Relaxed structures: PdSi3P4

In PdSi3P4, one Si atom in 12 (site 1 of 2) was replaced by Ga or As. All runs used one cell of 32 atoms, in which the atoms and the lattice relaxed.

PdSi3P4 (I-42m), relaxed in PBEsol (VASP):
{"group": "I-42m", "cell": {"a": 5.258, "c": 10.5}, "sites": [["P", "8i", 0.2462, 0.2462, 0.6236], ["Pd", "2a", 0, 0, 0], ["Si", "2b", 0, 0, 0.5], ["Si", "4d", 0, 0.5, 0.25]]}

PdSi3P4 (I-42m), relaxed in SCAN (VASP):
{"group": "I-42m", "cell": {"a": 5.247, "c": 10.501}, "sites": [["P", "8i", 0.2455, 0.2455, 0.624], ["Pd", "2a", 0, 0, 0], ["Si", "2b", 0, 0, 0.5], ["Si", "4d", 0, 0.5, 0.25]]}

PdSi3P4 (I-42m), relaxed in TM (VASP):
{"group": "I-42m", "cell": {"a": 5.235, "c": 10.48}, "sites": [["P", "8i", 0.2442, 0.2442, 0.6246], ["Pd", "2a", 0, 0, 0], ["Si", "2b", 0, 0, 0.5], ["Si", "4d", 0, 0.5, 0.25]]}

PdSi3P4 (I-42m), relaxed in HSE06 (VASP):
{"group": "I-42m", "cell": {"a": 5.249, "c": 10.5}, "sites": [["P", "8i", 0.245, 0.245, 0.6243], ["Pd", "2a", 0, 0, 0], ["Si", "2b", 0, 0, 0.5], ["Si", "4d", 0, 0.5, 0.25]]}

Ga substituting for Si (site 1 of 2) in PdSi3P4 (I-42m), 1 in 12, relaxed in r2SCAN (VASP):
{"group": "I-4m2", "cell": {"a": 7.413, "c": 21.369}, "sites": [["Ga", "2a", 0, 0, 0], ["P", "8i", 0, 0.245, 0.5623], ["P", "8i", 0, 0.2505, 0.0654], ["P", "8i", 0, 0.2518, 0.3107], ["P", "8i", 0, 0.2559, 0.8126], ["Pd", "4e", 0, 0, 0.2482], ["Pd", "4f", 0, 0.5, 0.0007], ["Si", "2b", 0, 0, 0.5], ["Si", "2c", 0, 0.5, 0.25], ["Si", "2d", 0, 0.5, 0.75], ["Si", "16j", 0.2476, 0.2501, 0.3741]]}

Ga substituting for Si (site 1 of 2) in PdSi3P4 (I-42m), 1 in 12, relaxed in PBEsol (VASP):
{"group": "I-4m2", "cell": {"a": 7.404, "c": 21.345}, "sites": [["Ga", "2a", 0, 0, 0], ["P", "8i", 0, 0.2465, 0.5619], ["P", "8i", 0, 0.2504, 0.3104], ["P", "8i", 0, 0.2514, 0.0649], ["P", "8i", 0, 0.2548, 0.8124], ["Pd", "4e", 0, 0, 0.248], ["Pd", "4f", 0, 0.5, 0.0006], ["Si", "2b", 0, 0, 0.5], ["Si", "2c", 0, 0.5, 0.25], ["Si", "2d", 0, 0.5, 0.75], ["Si", "16j", 0.2475, 0.25, 0.3742]]}

Ga substituting for Si (site 1 of 2) in PdSi3P4 (I-42m), 1 in 12, relaxed in SCAN (VASP):
{"group": "I-4m2", "cell": {"a": 7.396, "c": 21.314}, "sites": [["Ga", "2a", 0, 0, 0], ["P", "8i", 0, 0.2457, 0.5622], ["P", "8i", 0, 0.2515, 0.0652], ["P", "8i", 0, 0.2515, 0.3108], ["P", "8i", 0, 0.255, 0.8123], ["Pd", "4e", 0, 0, 0.2486], ["Pd", "4f", 0, 0.5, 0.0007], ["Si", "2b", 0, 0, 0.5], ["Si", "2c", 0, 0.5, 0.25], ["Si", "2d", 0, 0.5, 0.75], ["Si", "16j", 0.2478, 0.2502, 0.3741]]}

Ga substituting for Si (site 1 of 2) in PdSi3P4 (I-42m), 1 in 12, relaxed in TM (VASP):
{"group": "I-4m2", "cell": {"a": 7.367, "c": 21.331}, "sites": [["Ga", "2a", 0, 0, 0], ["P", "8i", 0, 0.2444, 0.5625], ["P", "8i", 0, 0.2498, 0.0657], ["P", "8i", 0, 0.2521, 0.3107], ["P", "8i", 0, 0.2572, 0.813], ["Pd", "4e", 0, 0, 0.2477], ["Pd", "4f", 0, 0.5, 0.0007], ["Si", "2b", 0, 0, 0.5], ["Si", "2c", 0, 0.5, 0.25], ["Si", "2d", 0, 0.5, 0.75], ["Si", "16j", 0.2472, 0.2497, 0.374]]}

As substituting for Si (site 1 of 2) in PdSi3P4 (I-42m), 1 in 12, relaxed in r2SCAN (VASP):
{"group": "I-4m2", "cell": {"a": 7.488, "c": 20.995}, "sites": [["As", "2a", 0, 0, 0], ["P", "8i", 0, 0.2446, 0.5625], ["P", "8i", 0, 0.2538, 0.3115], ["P", "8i", 0, 0.2551, 0.8121], ["P", "8i", 0, 0.2557, 0.0653], ["Pd", "4e", 0, 0, 0.2495], ["Pd", "4f", 0, 0.5, 0.0002], ["Si", "2b", 0, 0, 0.5], ["Si", "2c", 0, 0.5, 0.25], ["Si", "2d", 0, 0.5, 0.75], ["Si", "16j", 0.2478, 0.2492, 0.6264]]}

As substituting for Si (site 1 of 2) in PdSi3P4 (I-42m), 1 in 12, relaxed in PBEsol (VASP):
{"group": "I-4m2", "cell": {"a": 7.494, "c": 20.904}, "sites": [["As", "2a", 0, 0, 0], ["P", "8i", 0, 0.2457, 0.5621], ["P", "8i", 0, 0.2531, 0.3113], ["P", "8i", 0, 0.2537, 0.8116], ["P", "8i", 0, 0.2565, 0.0648], ["Pd", "4e", 0, 0, 0.2498], ["Pd", "4f", 0, 0.5, 0.5], ["Si", "2b", 0, 0, 0.5], ["Si", "2c", 0, 0.5, 0.25], ["Si", "2d", 0, 0.5, 0.75], ["Si", "16j", 0.2475, 0.2495, 0.6263]]}

As substituting for Si (site 1 of 2) in PdSi3P4 (I-42m), 1 in 12, relaxed in SCAN (VASP):
{"group": "I-4m2", "cell": {"a": 7.46, "c": 20.981}, "sites": [["As", "2a", 0, 0, 0], ["P", "8i", 0, 0.2451, 0.5623], ["P", "8i", 0, 0.2534, 0.3115], ["P", "8i", 0, 0.2546, 0.8119], ["P", "8i", 0, 0.2562, 0.0652], ["Pd", "4e", 0, 0, 0.2495], ["Pd", "4f", 0, 0.5, 0.0002], ["Si", "2b", 0, 0, 0.5], ["Si", "2c", 0, 0.5, 0.25], ["Si", "2d", 0, 0.5, 0.75], ["Si", "16j", 0.248, 0.2493, 0.6263]]}

As substituting for Si (site 1 of 2) in PdSi3P4 (I-42m), 1 in 12, relaxed in TM (VASP):
{"group": "I-4m2", "cell": {"a": 7.45, "c": 20.882}, "sites": [["As", "2a", 0, 0, 0], ["P", "8i", 0, 0.2436, 0.5627], ["P", "8i", 0, 0.2544, 0.0652], ["P", "8i", 0, 0.2553, 0.3119], ["P", "8i", 0, 0.2556, 0.812], ["Pd", "4e", 0, 0, 0.25], ["Pd", "4f", 0, 0.5, 0.5001], ["Si", "2b", 0, 0, 0.5], ["Si", "2c", 0, 0.5, 0.25], ["Si", "2d", 0, 0.5, 0.75], ["Si", "16j", 0.2474, 0.2498, 0.6264]]}

As substituting for Si (site 1 of 2) in PdSi3P4 (I-42m), 1 in 12, relaxed in HSE06 (VASP):
{"group": "I-4m2", "cell": {"a": 7.465, "c": 20.946}, "sites": [["As", "2a", 0, 0, 0], ["P", "8i", 0, 0.2444, 0.5626], ["P", "8i", 0, 0.2543, 0.3118], ["P", "8i", 0, 0.2548, 0.0649], ["P", "8i", 0, 0.2549, 0.812], ["Pd", "4e", 0, 0, 0.2499], ["Pd", "4f", 0, 0.5, 0.0001], ["Si", "2b", 0, 0, 0.5], ["Si", "2c", 0, 0.5, 0.25], ["Si", "2d", 0, 0.5, 0.75], ["Si", "16j", 0.2478, 0.2497, 0.6262]]}
